Relaxed structures: ZrMoN2

One point defect at a time was put into ZrMoN2: N vacancy (next to 2 Mo and 3 Zr); Mo interstitial. The perfect cell has 32 atoms. Its lattice was held, and the atoms relaxed.

ZrMoN2 (P-6m2), relaxed in r2SCAN:
{"group": "P-6m2", "cell": {"a": 3.639, "c": 4.467}, "sites": [["Mo", "1a", 0, 0, 0], ["N", "1b", 0, 0, 0.5], ["N", "1c", "1/3", "2/3", 0], ["Zr", "1d", "1/3", "2/3", 0.5]]}

ZrMoN2 (P-6m2), relaxed in r2SCAN+SOC:
{"group": "P-6m2", "cell": {"a": 3.639, "c": 4.468}, "sites": [["Mo", "1b", 0, 0, 0.5], ["N", "1a", 0, 0, 0], ["N", "1d", "1/3", "2/3", 0.5], ["Zr", "1c", "1/3", "2/3", 0]]}

A neutral N vacancy (next to 2 Mo and 3 Zr) in ZrMoN2 (P-6m2), 32-atom cell, relaxed in r2SCAN:
{"group": "P-6m2", "cell": {"a": 7.279, "c": 8.934}, "sites": [["Mo", "2i", "2/3", "1/3", 0.2524], ["Mo", "6n", 0.1686, 0.3372, 0.2478], ["N", "1f", "2/3", "1/3", 0.5], ["N", "2h", "1/3", "2/3", 0.2493], ["N", "3j", 0.1615, 0.323, 0], ["N", "3k", 0.1662, 0.3325, 0.5], ["N", "6n", 0.3338, 0.1669, 0.2495], ["Zr", "1c", "1/3", "2/3", 0], ["Zr", "1d", "1/3", "2/3", 0.5], ["Zr", "3j", 0.352, 0.176, 0], ["Zr", "3k", 0.3336, 0.1668, 0.5]]}

A neutral N vacancy (next to 2 Mo and 3 Zr) in ZrMoN2 (P-6m2), 32-atom cell, relaxed in PBEsol:
{"group": "P-6m2", "cell": {"a": 7.245, "c": 8.829}, "sites": [["Mo", "2g", 0, 0, 0.2571], ["Mo", "6n", 0.5008, 0.0017, 0.248], ["N", "1b", 0, 0, 0.5], ["N", "2i", "2/3", "1/3", 0.2492], ["N", "3j", 0.0108, 0.5054, 0], ["N", "3k", 0.0002, 0.5001, 0.5], ["N", "6n", 0.1652, 0.3305, 0.249], ["Zr", "1e", "2/3", "1/3", 0], ["Zr", "1f", "2/3", "1/3", 0.5], ["Zr", "3j", 0.1581, 0.3163, 0], ["Zr", "3k", 0.1671, 0.3343, 0.5]]}

A neutral N vacancy (next to 2 Mo and 3 Zr) in ZrMoN2 (P-6m2), 32-atom cell, relaxed in r2SCAN+SOC:
{"group": "P-6m2", "cell": {"a": 7.278, "c": 8.937}, "sites": [["Mo", "2g", 0, 0, 0.2524], ["Mo", "6n", 0.502, 0.0041, 0.2478], ["N", "1b", 0, 0, 0.5], ["N", "2i", "2/3", "1/3", 0.2493], ["N", "3j", 0.0105, 0.5052, 0], ["N", "3k", 0.0009, 0.5004, 0.5], ["N", "6n", 0.1665, 0.333, 0.2495], ["Zr", "1e", "2/3", "1/3", 0], ["Zr", "1f", "2/3", "1/3", 0.5], ["Zr", "3j", 0.1572, 0.3144, 0], ["Zr", "3k", 0.1665, 0.333, 0.5]]}

A neutral Mo interstitial in ZrMoN2 (P-6m2), 32-atom cell, relaxed in r2SCAN:
33
Lattice="7.2789 0 0 -3.6395 6.3037 0 0 0 8.9344" pbc="T T T"
Mo 0.831 2.771 0.271
Zr 5.608 1.17 1.727
N 3.729 1.99 1.904
Zr 3.56 4.138 2.012
N -1.959 5.267 2.015
N 1.881 5.419 1.98
Zr 1.859 1.055 2.109
N 0.084 2.346 2.16
Zr -0.018 4.461 2.214
N 5.469 1.055 3.99
Mo 3.691 2.118 4.146
N 1.729 1.103 4.21
Mo -0.129 2.176 4.21
N 3.567 4.244 4.21
Mo 1.758 5.289 4.21
Mo -1.809 5.201 4.274
N 0.002 4.192 4.43
Zr 5.226 0.937 6.206
Zr 1.835 1.015 6.312
N -0.17 1.906 6.26
N 3.557 2.215 6.406
Zr 3.655 4.304 6.409
N 1.707 5.117 6.441
N -1.679 5.231 6.517
Zr -0.029 4.014 6.693
Mo -0.164 1.046 8.15
N 5.044 0.811 8.483
Mo 3.593 2.182 8.593
N 1.962 0.969 8.678
N 3.772 4.126 8.678
Mo 1.983 5.159 8.678
Mo -1.913 5.253 8.762
N 0 4.682 8.872

A neutral Mo interstitial in ZrMoN2 (P-6m2), 32-atom cell, relaxed in PBEsol:
33
Lattice="7.2453 0 0 -3.6227 6.2746 0 0 0 8.8287" pbc="T T T"
Mo 0.844 2.769 0.26
Zr 5.594 1.19 1.738
N 3.707 1.981 1.893
Zr 3.518 4.121 1.966
N -1.958 5.219 1.994
N 1.847 5.412 1.958
Zr 1.857 1.031 2.059
N 0.133 2.334 2.13
Zr -0.02 4.434 2.17
N 5.431 1.05 3.963
Mo 3.659 2.148 4.098
N 1.764 1.073 4.161
Mo -0.087 2.142 4.161
N 3.564 4.217 4.161
Mo -1.842 5.169 4.223
Mo 1.787 5.243 4.161
N -0.005 4.183 4.358
Zr 5.207 0.938 6.152
N -0.144 1.855 6.191
Zr 1.847 1.013 6.262
N 3.558 2.223 6.327
Zr 3.624 4.305 6.355
N 1.671 5.106 6.363
N -1.673 5.212 6.428
Zr -0.045 3.972 6.584
Mo -0.164 1.022 8.061
N 5.024 0.817 8.407
Mo 3.582 2.185 8.49
N 1.957 0.962 8.575
N 3.707 4.134 8.575
Mo 1.938 5.156 8.575
N -0.007 4.653 8.743
Mo -1.913 5.218 8.66

A neutral Mo interstitial in ZrMoN2 (P-6m2), 32-atom cell, relaxed in r2SCAN+SOC:
33
Lattice="7.2779 0 0 -3.6389 6.3028 0 0 0 8.9367" pbc="T T T"
Mo 0.831 2.771 0.271
Zr 5.607 1.169 1.728
N 3.727 1.987 1.905
Zr 3.559 4.136 2.012
N -1.96 5.265 2.015
N 1.881 5.417 1.981
Zr 1.856 1.055 2.108
N 0.083 2.345 2.161
Zr -0.018 4.46 2.216
N 5.468 1.054 3.992
Mo 3.688 2.119 4.147
N 1.731 1.102 4.211
Mo -0.128 2.175 4.211
N 3.568 4.243 4.211
Mo 1.761 5.286 4.211
Mo -1.81 5.201 4.276
N 0.002 4.192 4.431
Zr 5.226 0.937 6.207
Zr 1.834 1.017 6.315
N -0.17 1.907 6.262
N 3.558 2.216 6.407
Zr 3.656 4.305 6.411
N 1.708 5.117 6.442
N -1.677 5.233 6.518
Zr -0.029 4.014 6.695
Mo -0.165 1.046 8.152
N 5.042 0.809 8.485
Mo 3.593 2.181 8.595
N 1.961 0.969 8.68
N 3.771 4.125 8.68
Mo 1.983 5.158 8.68
Mo -1.912 5.252 8.765
N 0.001 4.684 8.875
